Relaxed structures from a DFT study of Bi on Ge's site in GeSi (F-43m)

They can include metastable forms and reference structures, such as a clean host or a free molecule. Learned potentials proposed many of the starting structures, and made any amorphous part.

A periodic cell (BiGe26Si27, charge +1), relaxed in r2SCAN:
54
Lattice="-8.3202 0 8.3202 0 8.3202 8.3202 -8.3202 8.3202 0" pbc="T T T"
Ge -2.808 2.807 0.012
Ge -5.523 5.521 0.03
Ge -2.793 0.007 2.797
Ge -5.539 2.76 2.778
Ge -0.012 2.804 2.808
Ge -8.287 5.52 2.799
Ge -2.773 5.529 2.775
Ge -5.512 8.284 2.809
Si -4.158 4.153 4.162
Si -6.932 6.936 4.182
Si -9.7 9.703 4.169
Ge -5.526 0.007 5.524
Ge -8.307 2.805 5.511
Ge -5.543 5.529 5.549
Ge -0.028 5.521 5.524
Ge -11.093 5.553 5.548
Ge -2.809 8.287 5.51
Ge -11.097 11.081 5.545
Ge -8.319 8.319 5.557
Ge -5.551 11.093 5.551
Si -6.941 4.169 6.942
Si -9.707 6.938 6.934
Si -4.175 6.937 6.937
Si -12.475 9.703 6.94
Si -6.932 9.712 6.934
Si -9.706 12.464 6.934
Bi -8.325 0.047 8.315
Ge -5.514 2.804 8.31
Ge -2.794 5.521 8.294
Ge -8.32 5.555 8.32
Ge -11.086 8.319 8.321
Ge -5.554 8.32 8.32
Ge -8.32 11.084 8.321
Si -9.698 4.169 9.699
Si -12.46 6.936 9.707
Si -6.932 6.939 9.707
Si -9.708 9.712 9.707
Si -4.163 9.702 9.702
Si -12.474 12.495 9.715
Si -6.93 12.463 9.709
Si -9.806 15.136 9.815
Si -15.108 9.837 9.854
Ge -5.549 5.552 11.092
Ge -8.321 8.318 11.085
Ge -11.09 11.094 11.089
Si -9.705 6.937 12.463
Si -12.481 9.727 12.479
Si -6.939 9.702 12.473
Si -15.245 12.495 12.487
Si -9.717 12.495 12.473
Si -12.48 15.256 12.48
Si -9.857 9.846 15.102
Si -12.488 12.495 15.244
Si -15.149 15.136 15.151

A periodic cell (BiGe26Si27, charge -1), relaxed in r2SCAN:
54
Lattice="-8.3202 0 8.3202 0 8.3202 8.3202 -8.3202 8.3202 0" pbc="T T T"
Ge -0.058 2.791 2.825
Ge -2.792 5.55 2.756
Ge -5.566 8.282 2.751
Si -4.183 4.164 4.137
Si -6.958 6.934 4.145
Si -9.751 9.692 4.155
Ge -2.797 2.771 5.522
Ge -5.562 5.551 5.529
Ge -8.346 8.312 5.54
Ge -2.784 8.31 5.535
Ge -5.565 11.067 5.538
Ge -8.329 13.864 5.56
Si -6.934 4.154 6.917
Si -9.718 6.908 6.92
Si -4.157 6.922 6.924
Si -12.484 9.691 6.888
Si -6.95 9.701 6.93
Si -9.724 12.492 6.918
Ge -5.489 2.794 8.261
Ge -8.325 5.526 8.316
Ge -11.098 8.311 8.293
Ge -5.558 8.299 8.304
Ge -8.34 11.089 8.303
Ge -2.788 11.081 8.303
Ge -11.076 13.868 8.316
Bi -16.317 8.587 8.647
Si -9.725 4.154 9.704
Si -12.494 6.933 9.681
Si -6.938 6.925 9.703
Si -9.711 9.7 9.692
Si -4.175 9.695 9.694
Si -12.469 12.486 9.692
Si -6.95 12.485 9.69
Si -9.752 15.223 9.747
Si -14.472 10.544 10.484
Ge -8.337 8.298 11.083
Ge -2.813 8.29 11.096
Ge -11.102 11.069 11.077
Ge -5.567 11.083 11.075
Ge -13.887 13.827 11.075
Ge -8.342 13.843 11.102
Si -9.718 6.922 12.483
Si -12.49 9.687 12.471
Si -6.947 9.694 12.467
Si -15.27 12.482 12.49
Si -9.717 12.455 12.466
Si -12.505 15.224 12.456
Ge -5.546 8.286 13.828
Ge -8.336 11.082 13.854
Ge -11.111 13.838 13.85
Si -9.738 9.712 15.222
Si -12.494 12.453 15.242
Si -15.218 15.218 15.207
Ge -13.859 13.843 16.616

A periodic cell (BiGe26Si27, atomic moments summing to 0.3 μB), relaxed in r2SCAN:
54
Lattice="-8.3202 0 8.3202 0 8.3202 8.3202 -8.3202 8.3202 0" pbc="T T T"
Ge -2.808 2.803 0.016
Ge -5.527 5.522 0.024
Ge -0.013 2.801 2.807
Ge -8.291 5.521 2.795
Ge -2.772 5.53 2.774
Ge -11.114 8.319 2.797
Ge -5.519 8.283 2.802
Si -4.158 4.151 4.162
Si -6.93 6.936 4.176
Si -9.707 9.705 4.165
Ge -8.303 2.803 5.512
Ge -0.021 5.522 5.527
Ge -2.804 8.284 5.515
Ge -11.092 11.076 5.548
Ge -5.544 5.53 5.55
Ge -8.32 8.317 5.553
Ge -5.551 11.084 5.551
Si -6.936 4.175 6.939
Si -9.714 6.938 6.927
Si -4.17 6.935 6.937
Si -12.478 9.704 6.934
Si -6.932 9.712 6.935
Si -9.709 12.479 6.933
Bi -8.328 0.054 8.313
Ge -5.515 2.801 8.308
Ge -2.791 5.521 8.303
Ge -8.32 5.558 8.32
Ge -11.088 8.316 8.319
Ge -5.551 8.317 8.323
Ge -8.319 11.09 8.322
Si -9.702 4.175 9.704
Si -12.466 6.935 9.707
Si -6.926 6.939 9.713
Si -9.708 9.712 9.707
Si -4.161 9.704 9.709
Si -12.471 12.49 9.713
Si -6.927 12.479 9.711
Si -9.818 15.144 9.826
Si -15.101 9.857 9.859
Ge -8.318 8.317 11.088
Ge -11.09 11.084 11.09
Ge -5.545 11.075 11.095
Ge -13.865 13.859 11.096
Si -9.706 6.936 12.467
Si -12.481 9.717 12.479
Si -6.931 9.706 12.476
Si -15.246 12.49 12.49
Si -9.714 12.491 12.47
Si -12.48 15.255 12.481
Ge -5.525 8.319 13.844
Ge -11.096 13.857 13.865
Si -9.869 9.87 15.091
Si -15.138 15.145 15.139
Si -12.49 12.491 15.248

A periodic cell (BiGe63Si64, atomic moments summing to 0.3 μB), relaxed in r2SCAN:
128
Lattice="-11.0936 0 11.0936 0 11.0936 11.0936 -11.0936 11.0936 0" pbc="T T T"
Bi 0 0 0
Ge -2.811 2.812 0.013
Ge -5.547 5.546 0
Ge -8.282 8.284 0.013
Ge -2.815 0.014 2.814
Ge -5.551 2.776 2.776
Ge -0.013 2.811 2.81
Ge -8.318 5.543 2.776
Ge -2.776 5.548 2.775
Ge -11.082 8.285 2.81
Ge -5.544 8.318 2.775
Ge -8.285 11.078 2.809
Si -4.16 4.16 4.16
Si -6.935 6.936 4.159
Si -9.709 9.71 4.171
Si -12.483 12.485 4.168
Ge -5.546 0.002 5.547
Ge -8.318 2.775 5.543
Ge -11.093 5.546 5.547
Ge -5.547 5.546 5.547
Ge -0.001 5.545 5.548
Ge -13.867 8.321 5.544
Ge -2.776 8.318 5.545
Ge -5.547 11.094 5.547
Ge -8.321 13.868 5.548
Ge -2.776 2.775 5.552
Ge -8.318 8.318 5.55
Ge -11.097 11.094 5.555
Si -6.934 4.16 6.934
Si -9.707 6.935 6.934
Si -4.159 6.936 6.935
Si -12.486 9.706 6.937
Si -6.933 9.711 6.933
Si -15.252 12.485 6.935
Si -9.705 12.485 6.936
Si -12.481 15.256 6.935
Ge -8.28 0.014 8.279
Ge -11.08 2.811 8.284
Ge -5.542 2.775 8.319
Ge -8.318 5.548 8.319
Ge -2.776 5.543 8.319
Ge -13.869 5.551 8.318
Ge -11.092 8.319 8.319
Ge -5.55 8.318 8.319
Ge -0.012 8.284 8.282
Ge -13.868 11.096 8.32
Ge -8.32 11.092 8.321
Ge -2.809 11.078 8.284
Ge -11.095 13.866 8.32
Ge -5.549 13.868 8.32
Ge -8.323 16.641 8.322
Si -9.707 4.173 9.707
Si -12.484 6.94 9.704
Si -6.934 6.935 9.707
Si -15.251 9.706 9.702
Si -9.706 9.708 9.706
Si -4.17 9.71 9.708
Si -18.02 12.486 9.705
Si -12.482 12.484 9.706
Si -6.936 12.485 9.706
Si -15.252 15.257 9.707
Si -9.706 15.253 9.705
Si -12.482 18.023 9.706
Ge -8.284 2.812 11.081
Ge -11.093 5.557 11.094
Ge -13.869 8.32 11.095
Ge -8.319 8.319 11.092
Ge -2.813 8.283 11.082
Ge -16.633 11.094 11.091
Ge -11.094 11.093 11.094
Ge -5.554 11.093 11.097
Ge -13.867 13.866 11.092
Ge -8.32 13.867 11.095
Ge -16.64 16.638 11.094
Ge -11.094 16.635 11.094
Si -12.481 4.173 12.48
Si -15.253 6.935 12.48
Si -9.703 6.941 12.484
Si -18.017 9.71 12.479
Si -12.482 9.708 12.481
Si -6.938 9.705 12.485
Si -15.252 12.485 12.482
Si -9.706 12.483 12.482
Si -4.169 12.485 12.481
Si -18.016 15.271 12.486
Si -12.483 15.252 12.482
Si -6.935 15.257 12.48
Si -15.266 18.016 12.482
Si -9.706 18.022 12.481
Si -20.657 12.628 12.623
Si -12.632 20.663 12.628
Ge -8.319 5.55 13.869
Ge -11.096 8.319 13.869
Ge -13.867 11.093 13.867
Ge -8.319 11.096 13.868
Ge -16.64 13.869 13.867
Ge -11.092 13.867 13.867
Ge -13.865 16.641 13.865
Ge -16.637 19.414 13.867
Si -9.702 9.706 15.25
Si -12.481 6.935 15.254
Si -15.254 9.711 15.254
Si -18.015 12.489 15.267
Si -12.483 12.485 15.252
Si -6.935 12.485 15.253
Si -20.795 15.271 15.265
Si -15.252 15.259 15.251
Si -9.707 15.256 15.253
Si -18.029 18.036 15.253
Si -12.483 18.016 15.265
Si -15.268 20.803 15.268
Ge -11.09 11.093 16.633
Ge -13.868 13.868 16.639
Ge -16.641 16.642 16.64
Ge -19.414 19.414 16.644
Si -12.48 9.71 18.016
Si -15.268 12.488 18.013
Si -9.706 12.485 18.018
Si -18.031 15.258 18.029
Si -12.487 15.271 18.015
Si -20.798 18.016 18.015
Si -15.253 18.036 18.027
Si -18.014 20.803 18.013
Ge -16.643 19.414 19.414
Si -12.624 12.628 20.658
Si -20.651 20.663 20.651
Si -15.266 15.271 20.794
Si -18.016 18.016 20.798

A periodic cell (BiGe63Si64, charge +1), relaxed in r2SCAN:
128
Lattice="-11.0936 0 11.0936 0 11.0936 11.0936 -11.0936 11.0936 0" pbc="T T T"
Ge -2.814 2.812 0.016
Ge -5.549 5.547 0.01
Ge -8.282 8.279 0.016
Ge -2.813 0.017 2.814
Ge -5.549 2.774 2.778
Ge -0.015 2.811 2.815
Ge -8.316 5.541 2.778
Ge -2.776 5.548 2.776
Ge -11.078 8.28 2.812
Ge -5.543 8.315 2.776
Ge -8.282 11.079 2.812
Si -4.16 4.159 4.161
Si -6.933 6.932 4.161
Si -9.707 9.705 4.172
Si -12.477 12.476 4.176
Ge -5.547 0.007 5.547
Ge -8.317 2.774 5.545
Ge -11.084 5.547 5.545
Ge -5.546 5.547 5.548
Ge -0.009 5.546 5.55
Ge -2.775 8.315 5.543
Ge -5.548 11.082 5.547
Ge -2.777 2.775 5.55
Ge -13.867 8.32 5.553
Ge -8.318 8.315 5.551
Ge -11.091 11.091 5.557
Ge -8.321 13.866 5.551
Si -6.934 4.159 6.933
Si -9.708 6.934 6.938
Si -4.159 6.932 6.934
Si -12.48 9.704 6.938
Si -6.936 9.705 6.937
Si -15.25 12.477 6.937
Si -9.705 12.48 6.938
Si -12.48 15.247 6.937
Ge -8.28 0.016 8.281
Ge -11.08 2.811 8.28
Ge -5.545 2.775 8.317
Ge -13.867 5.549 8.321
Ge -8.318 5.548 8.319
Ge -2.777 5.541 8.318
Ge -16.634 8.321 8.321
Ge -11.093 8.321 8.324
Ge -5.551 8.314 8.319
Ge -0.015 8.279 8.283
Ge -13.865 11.092 8.322
Ge -8.321 11.092 8.322
Ge -2.812 11.079 8.282
Ge -11.094 13.864 8.323
Ge -5.551 13.866 8.321
Ge -8.321 16.635 8.321
Si -9.709 4.17 9.71
Si -12.481 6.935 9.706
Si -6.938 6.934 9.709
Si -15.249 9.705 9.707
Si -9.708 9.707 9.708
Si -4.171 9.706 9.708
Si -18.012 12.476 9.71
Si -12.479 12.477 9.708
Si -6.937 12.48 9.706
Si -15.251 15.247 9.708
Si -9.706 15.248 9.706
Si -12.479 18.011 9.708
Ge -8.28 2.811 11.079
Ge -5.545 5.547 11.085
Ge -11.094 5.554 11.094
Ge -13.864 8.321 11.095
Ge -8.323 8.322 11.094
Ge -2.81 8.28 11.08
Ge -16.631 11.091 11.097
Ge -11.094 11.092 11.094
Ge -5.556 11.091 11.091
Ge -13.865 13.864 11.094
Ge -8.322 13.864 11.094
Ge -11.094 16.63 11.094
Bi -11.092 22.184 11.093
Si -12.477 4.171 12.478
Si -15.249 6.934 12.479
Si -9.706 6.935 12.481
Si -18.015 9.706 12.481
Si -12.479 9.707 12.479
Si -6.937 9.706 12.48
Si -15.25 12.48 12.482
Si -9.708 12.478 12.479
Si -4.175 12.476 12.477
Si -12.48 15.248 12.482
Si -6.936 15.247 12.48
Si -18.007 15.272 12.486
Si -15.271 18.009 12.488
Si -9.707 18.011 12.48
Si -20.67 12.613 12.612
Si -12.614 20.668 12.616
Ge -8.32 5.55 13.867
Ge -11.094 8.322 13.864
Ge -5.553 8.32 13.867
Ge -13.866 11.092 13.866
Ge -8.323 11.092 13.865
Ge -16.637 13.866 13.867
Ge -11.093 13.864 13.866
Ge -13.866 16.635 13.867
Si -12.478 6.934 15.25
Si -9.707 9.705 15.25
Si -12.482 12.48 15.25
Si -15.25 9.705 15.251
Si -18.008 12.486 15.273
Si -6.937 12.476 15.25
Si -9.707 15.247 15.251
Si -20.794 15.272 15.273
Si -15.254 15.253 15.254
Si -18.025 18.024 15.255
Si -12.488 18.009 15.272
Si -15.272 20.792 15.272
Ge -8.32 8.32 16.635
Ge -11.097 11.091 16.631
Ge -13.867 13.866 16.637
Ge -16.64 16.638 16.641
Si -12.479 9.705 18.015
Si -15.273 12.485 18.008
Si -9.71 12.476 18.013
Si -18.027 15.252 18.027
Si -12.486 15.273 18.007
Si -20.792 18.008 18.009
Si -15.254 18.024 18.026
Si -18.008 20.792 18.009
Si -12.612 12.612 20.67
Si -20.664 20.666 20.665
Si -15.274 15.272 20.795
Si -18.009 18.009 20.792

A periodic cell (BiGe63Si64, charge -1), relaxed in r2SCAN:
128
Lattice="-11.0936 0 11.0936 0 11.0936 11.0936 -11.0936 11.0936 0" pbc="T T T"
Ge -5.543 2.771 2.774
Ge -0.05 2.812 2.813
Ge -8.318 5.546 2.776
Ge -8.277 11.041 2.818
Si -4.153 4.158 4.16
Si -6.93 6.934 4.163
Si -9.714 9.691 4.163
Si -12.49 12.469 4.161
Ge -5.545 5.543 5.549
Ge -11.087 11.097 5.548
Ge -8.319 2.771 5.551
Ge -11.086 5.552 5.553
Ge -13.864 8.317 5.55
Ge -8.316 8.324 5.551
Ge -16.633 11.098 5.554
Ge -13.859 13.868 5.55
Si -6.933 4.158 6.94
Si -9.695 6.937 6.94
Si -4.159 6.934 6.934
Si -12.476 9.708 6.933
Si -6.92 9.712 6.932
Si -15.246 12.488 6.94
Si -9.697 12.484 6.938
Si -12.471 15.263 6.931
Ge -13.864 5.544 8.323
Ge -8.318 5.549 8.327
Ge -16.637 8.316 8.323
Ge -11.091 8.32 8.323
Ge -5.552 8.317 8.321
Ge -0.004 8.312 8.313
Ge -13.864 11.094 8.323
Ge -8.315 11.091 8.32
Ge -2.779 11.087 8.315
Ge -16.636 13.868 8.327
Ge -11.093 13.868 8.318
Ge -13.868 16.635 8.319
Si -9.716 4.158 9.693
Si -12.476 6.93 9.711
Si -6.921 6.928 9.716
Si -15.254 9.708 9.711
Si -9.702 9.706 9.707
Si -4.163 9.704 9.707
Si -18.025 12.469 9.696
Si -12.479 12.484 9.708
Si -6.929 12.479 9.707
Si -15.256 15.263 9.715
Si -9.705 15.253 9.706
Si -12.48 18.021 9.706
Ge -8.281 2.814 11.043
Ge -11.087 5.546 11.1
Ge -16.634 5.552 11.101
Ge -13.864 8.32 11.096
Ge -8.318 8.318 11.093
Ge -2.78 8.312 11.089
Ge -16.639 11.098 11.101
Ge -11.093 11.093 11.094
Ge -5.546 11.093 11.098
Ge -13.869 13.868 11.094
Ge -8.318 13.867 11.095
Ge -11.092 16.639 11.096
Ge -16.624 16.656 11.116
Bi -21.93 11.344 11.351
Si -12.492 4.158 12.471
Si -15.247 6.937 12.491
Si -9.698 6.935 12.488
Si -18.023 9.692 12.474
Si -12.479 9.705 12.485
Si -6.93 9.701 12.483
Si -15.248 12.484 12.49
Si -9.705 12.479 12.482
Si -4.152 12.477 12.481
Si -18.018 15.259 12.477
Si -12.481 15.253 12.482
Si -6.929 15.253 12.482
Si -15.241 18.034 12.482
Si -9.705 18.027 12.481
Si -12.532 20.743 12.521
Si -20.078 13.196 13.2
Ge -13.859 5.549 13.869
Ge -16.636 8.324 13.872
Ge -11.094 8.317 13.869
Ge -13.867 11.091 13.872
Ge -8.318 11.092 13.869
Ge -16.647 13.865 13.868
Ge -11.092 13.867 13.869
Ge -19.412 16.635 13.868
Ge -13.868 16.64 13.873
Ge -16.636 19.41 13.873
Ge -11.105 19.394 13.881
Ge -13.883 22.171 13.883
Si -15.254 15.244 15.249
Si -12.47 6.928 15.265
Si -15.254 9.712 15.267
Si -9.703 9.701 15.256
Si -18.015 12.473 15.265
Si -12.479 12.479 15.257
Si -6.929 12.478 15.257
Si -20.801 15.258 15.261
Si -9.704 15.253 15.258
Si -18.029 18.025 15.251
Si -12.479 18.014 15.263
Si -15.262 20.796 15.267
Ge -13.866 8.318 16.636
Ge -11.088 11.094 16.642
Ge -19.412 13.864 16.635
Ge -13.867 13.869 16.643
Ge -16.641 16.635 16.64
Ge -19.408 19.411 16.645
Ge -16.62 11.112 16.661
Ge -22.164 16.654 16.655
Si -12.479 9.705 18.024
Si -15.24 12.478 18.039
Si -9.706 12.478 18.035
Si -18.03 15.244 18.028
Si -12.479 15.261 18.016
Si -20.798 18.034 18.038
Si -15.252 18.022 18.028
Si -18.013 20.796 18.018
Ge -16.637 13.869 19.414
Ge -11.109 13.879 19.397
Ge -19.408 16.64 19.413
Ge -19.398 22.171 19.397
Si -12.53 12.515 20.749
Si -20.759 20.744 20.748
Si -15.264 15.261 20.802
Si -18.017 18.014 20.802
Ge -13.883 13.879 22.173
Ge -19.4 19.395 22.176

A periodic cell (BiGe26Si27, charge +1), relaxed in HSE06:
54
Lattice="-8.3202 0 8.3202 0 8.3202 8.3202 -8.3202 8.3202 0" pbc="T T T"
Ge -2.804 2.801 0.009
Ge -5.528 5.524 0.024
Ge -2.792 0.006 2.795
Ge -0.01 2.798 2.804
Ge -8.294 5.523 2.794
Ge -2.772 5.531 2.775
Ge -5.517 8.291 2.804
Si -4.158 4.154 4.162
Si -6.932 6.935 4.176
Si -9.7 9.702 4.168
Ge -5.527 0.007 5.527
Ge -8.309 2.801 5.515
Ge -5.544 5.531 5.549
Ge -0.022 5.523 5.528
Ge -11.092 5.553 5.548
Ge -2.804 8.293 5.515
Ge -11.094 11.082 5.547
Ge -8.317 8.316 5.555
Ge -5.552 11.094 5.552
Si -6.94 4.167 6.942
Si -9.707 6.94 6.934
Si -4.17 6.937 6.936
Si -12.474 9.703 6.94
Si -6.933 9.711 6.936
Si -9.706 12.47 6.935
Bi -8.324 0.035 8.317
Ge -5.517 2.799 8.312
Ge -2.791 5.524 8.301
Ge -8.32 5.553 8.32
Ge -11.088 8.317 8.323
Ge -5.552 8.317 8.319
Ge -8.319 11.087 8.321
Si -9.698 4.168 9.7
Si -12.467 6.935 9.707
Si -6.933 6.939 9.707
Si -9.706 9.712 9.706
Si -4.164 9.703 9.701
Si -12.475 12.494 9.712
Si -6.931 12.468 9.709
Si -15.123 9.826 9.839
Si -9.8 15.149 9.807
Ge -5.547 5.553 11.092
Ge -8.322 8.317 11.086
Ge -11.089 11.093 11.089
Ge -5.542 11.081 11.097
Si -9.705 6.937 12.468
Si -12.482 9.726 12.479
Si -6.939 9.702 12.474
Si -15.248 12.494 12.484
Si -9.713 12.495 12.474
Si -12.48 15.26 12.48
Si -9.841 9.833 15.117
Si -12.486 12.495 15.247
Si -15.156 15.149 15.157

A periodic cell (BiGe26Si27, net moment 1 μB), relaxed in HSE06:
54
Lattice="-8.3202 0 8.3202 0 8.3202 8.3202 -8.3202 8.3202 0" pbc="T T T"
Ge -2.807 2.801 0.014
Ge -5.531 5.524 0.018
Ge -0.01 2.799 2.805
Ge -8.299 5.524 2.791
Ge -2.772 5.534 2.773
Ge -11.117 8.318 2.801
Ge -5.523 8.293 2.798
Si -4.159 4.154 4.161
Si -6.93 6.934 4.168
Si -9.708 9.705 4.164
Ge -8.305 2.801 5.513
Ge -0.014 5.524 5.53
Ge -8.319 8.315 5.549
Ge -2.799 8.293 5.52
Ge -11.093 11.079 5.548
Ge -5.545 5.534 5.55
Ge -5.552 11.084 5.554
Si -6.934 4.171 6.936
Si -9.711 6.939 6.93
Si -4.164 6.934 6.936
Si -12.479 9.705 6.933
Si -6.934 9.708 6.937
Si -9.71 12.482 6.932
Bi -8.327 0.034 8.313
Ge -5.516 2.8 8.311
Ge -2.789 5.523 8.309
Ge -8.319 5.552 8.321
Ge -11.092 8.315 8.32
Ge -5.546 8.316 8.323
Ge -8.318 11.093 8.322
Si -9.705 4.171 9.705
Si -12.474 6.934 9.707
Si -6.929 6.94 9.71
Si -9.705 9.708 9.705
Si -4.161 9.705 9.71
Si -12.472 12.489 9.713
Si -6.927 12.482 9.711
Si -15.117 9.848 9.843
Si -9.823 15.153 9.827
Ge -8.318 8.316 11.093
Ge -11.087 11.084 11.089
Ge -5.545 11.079 11.095
Ge -13.867 13.861 11.095
Si -9.707 6.934 12.474
Si -12.481 9.719 12.479
Si -6.929 9.707 12.477
Si -15.247 12.489 12.489
Si -9.713 12.491 12.471
Si -12.48 15.252 12.481
Ge -5.522 8.319 13.841
Ge -11.093 13.859 13.867
Si -9.854 9.861 15.106
Si -15.135 15.154 15.136
Si -12.489 12.491 15.248

A periodic cell (BiGe26Si27, charge -1), relaxed in HSE06:
54
Lattice="-8.3202 0 8.3202 0 8.3202 8.3202 -8.3202 8.3202 0" pbc="T T T"
Ge -0.061 2.788 2.825
Ge -5.562 8.283 2.756
Si -4.179 4.164 4.142
Si -6.956 6.934 4.141
Si -9.753 9.688 4.154
Ge -2.792 2.766 5.526
Ge -5.563 5.551 5.531
Ge -8.342 8.312 5.539
Ge -2.779 8.311 5.54
Ge -5.567 11.066 5.53
Ge -8.33 13.865 5.562
Si -6.935 4.154 6.92
Si -9.719 6.913 6.92
Si -4.156 6.925 6.925
Si -12.486 9.687 6.885
Si -6.947 9.703 6.93
Si -9.722 12.492 6.921
Ge -5.489 2.79 8.258
Ge -8.324 5.53 8.317
Ge -11.101 8.312 8.299
Ge -5.555 8.301 8.307
Ge -8.335 11.09 8.306
Ge -2.782 11.08 8.3
Ge -11.075 13.869 8.315
Bi -16.321 8.591 8.642
Si -9.722 4.155 9.704
Si -12.498 6.933 9.683
Si -6.935 6.926 9.706
Si -9.711 9.704 9.694
Si -4.168 9.696 9.695
Si -12.47 12.486 9.683
Si -6.946 12.487 9.694
Si -9.738 15.233 9.724
Si -14.49 10.525 10.466
Ge -11.11 5.549 11.077
Ge -8.334 8.3 11.085
Ge -11.11 11.068 11.075
Ge -5.562 11.081 11.079
Ge -13.886 13.82 11.075
Ge -8.345 13.849 11.095
Ge -11.126 16.601 11.089
Si -9.716 6.924 12.483
Si -12.488 9.682 12.473
Si -6.947 9.696 12.472
Si -15.279 12.483 12.488
Si -9.718 12.456 12.463
Si -12.508 15.226 12.454
Ge -5.554 8.28 13.835
Ge -11.111 13.84 13.85
Ge -8.339 11.08 13.86
Si -9.728 9.701 15.233
Si -12.498 12.455 15.24
Si -15.24 15.229 15.221
Ge -13.866 13.848 16.613

A periodic cell (BiGe26Si27, charge +1), relaxed in DD-RSH-CAM:
54
Lattice="-8.3202 0 8.3202 0 8.3202 8.3202 -8.3202 8.3202 0" pbc="T T T"
Ge -2.804 2.802 0.01
Ge -5.528 5.524 0.026
Ge -2.791 0.006 2.794
Ge -0.011 2.798 2.805
Ge -8.291 5.523 2.794
Ge -2.772 5.53 2.775
Ge -5.516 8.288 2.805
Si -4.158 4.153 4.162
Si -6.932 6.936 4.178
Si -9.7 9.702 4.168
Ge -5.528 0.006 5.528
Ge -8.308 2.801 5.515
Ge -5.544 5.53 5.55
Ge -0.024 5.523 5.528
Ge -11.092 5.553 5.548
Ge -2.805 8.29 5.514
Ge -11.095 11.08 5.547
Ge -8.317 8.316 5.555
Ge -5.552 11.093 5.552
Si -6.941 4.168 6.943
Si -9.707 6.94 6.934
Si -4.172 6.937 6.936
Si -12.475 9.702 6.94
Si -6.933 9.711 6.936
Si -9.707 12.469 6.935
Bi -8.325 0.04 8.316
Ge -5.516 2.799 8.311
Ge -2.791 5.524 8.299
Ge -8.32 5.554 8.32
Ge -11.087 8.317 8.323
Ge -5.552 8.317 8.319
Ge -8.319 11.086 8.321
Si -9.698 4.168 9.699
Si -12.465 6.935 9.707
Si -6.933 6.94 9.707
Si -9.706 9.712 9.706
Si -4.164 9.702 9.701
Si -12.475 12.495 9.712
Si -6.931 12.467 9.709
Si -15.12 9.827 9.842
Si -9.798 15.148 9.806
Ge -5.547 5.553 11.092
Ge -8.322 8.318 11.086
Ge -11.089 11.093 11.088
Ge -5.541 11.08 11.098
Si -9.704 6.937 12.466
Si -12.482 9.727 12.479
Si -6.939 9.702 12.474
Si -15.248 12.495 12.485
Si -9.713 12.495 12.474
Si -12.48 15.261 12.48
Si -9.844 9.835 15.114
Si -12.487 12.496 15.247
Si -15.157 15.148 15.159

A periodic cell (BiGe26Si27, net moment 1 μB), relaxed in DD-RSH-CAM:
54
Lattice="-8.3202 0 8.3202 0 8.3202 8.3202 -8.3202 8.3202 0" pbc="T T T"
Ge -2.808 2.803 0.016
Ge -5.527 5.522 0.024
Ge -0.013 2.801 2.807
Ge -8.291 5.521 2.795
Ge -2.772 5.53 2.774
Ge -11.114 8.319 2.797
Ge -5.519 8.283 2.802
Si -4.158 4.151 4.162
Si -6.93 6.936 4.176
Si -9.707 9.705 4.165
Ge -8.303 2.803 5.512
Ge -0.021 5.522 5.527
Ge -2.804 8.284 5.515
Ge -11.092 11.076 5.548
Ge -5.544 5.53 5.55
Ge -8.32 8.317 5.553
Ge -5.551 11.084 5.551
Si -6.936 4.175 6.939
Si -9.714 6.938 6.927
Si -4.17 6.935 6.937
Si -12.478 9.704 6.934
Si -6.932 9.712 6.935
Si -9.709 12.479 6.933
Bi -8.328 0.054 8.313
Ge -5.515 2.801 8.308
Ge -2.791 5.521 8.303
Ge -8.32 5.558 8.32
Ge -11.088 8.316 8.319
Ge -5.551 8.317 8.323
Ge -8.319 11.09 8.322
Si -9.702 4.175 9.704
Si -12.466 6.935 9.707
Si -6.926 6.939 9.713
Si -9.708 9.712 9.707
Si -4.161 9.704 9.709
Si -12.471 12.49 9.713
Si -6.927 12.479 9.711
Si -9.818 15.144 9.826
Si -15.101 9.857 9.859
Ge -8.318 8.317 11.088
Ge -11.09 11.084 11.09
Ge -5.545 11.075 11.095
Ge -13.865 13.859 11.096
Si -9.706 6.936 12.467
Si -12.481 9.717 12.479
Si -6.931 9.706 12.476
Si -15.246 12.49 12.49
Si -9.714 12.491 12.47
Si -12.48 15.255 12.481
Ge -5.525 8.319 13.844
Ge -11.096 13.857 13.865
Si -9.869 9.87 15.091
Si -15.138 15.145 15.139
Si -12.49 12.491 15.248

A periodic cell (BiGe26Si27, charge -1), relaxed in DD-RSH-CAM:
54
Lattice="-8.3202 0 8.3202 0 8.3202 8.3202 -8.3202 8.3202 0" pbc="T T T"
Ge -0.062 2.785 2.826
Ge -2.792 5.548 2.755
Ge -5.567 8.282 2.752
Si -4.18 4.165 4.141
Si -6.958 6.935 4.141
Si -9.756 9.684 4.153
Ge -2.794 2.765 5.524
Ge -5.564 5.55 5.531
Ge -8.343 8.312 5.54
Ge -2.777 8.309 5.541
Ge -5.568 11.065 5.529
Ge -8.332 13.869 5.567
Si -6.936 4.154 6.919
Si -9.72 6.912 6.92
Si -4.158 6.924 6.925
Si -12.486 9.683 6.882
Si -6.948 9.703 6.93
Si -9.723 12.49 6.919
Ge -5.487 2.788 8.257
Ge -8.324 5.53 8.317
Ge -11.1 8.312 8.298
Ge -5.555 8.3 8.307
Ge -8.335 11.09 8.307
Ge -2.781 11.077 8.299
Ge -11.07 13.873 8.313
Bi -16.302 8.607 8.66
Si -9.723 4.154 9.702
Si -12.498 6.933 9.681
Si -6.935 6.926 9.706
Si -9.711 9.703 9.694
Si -4.169 9.697 9.695
Si -12.466 12.489 9.68
Si -6.946 12.489 9.693
Si -9.732 15.241 9.721
Si -14.482 10.536 10.475
Ge -8.334 8.3 11.085
Ge -11.111 11.067 11.074
Ge -5.564 11.081 11.078
Ge -13.888 13.814 11.073
Ge -8.347 13.85 11.094
Ge -11.128 16.598 11.087
Si -9.717 6.923 12.482
Si -12.488 9.68 12.473
Si -6.947 9.697 12.472
Si -15.282 12.486 12.492
Si -9.719 12.455 12.463
Si -12.51 15.221 12.452
Ge -5.556 8.277 13.833
Ge -11.112 13.838 13.849
Ge -8.341 11.077 13.861
Si -9.722 9.694 15.239
Si -12.499 12.453 15.239
Si -15.244 15.236 15.226
Ge -13.867 13.849 16.611
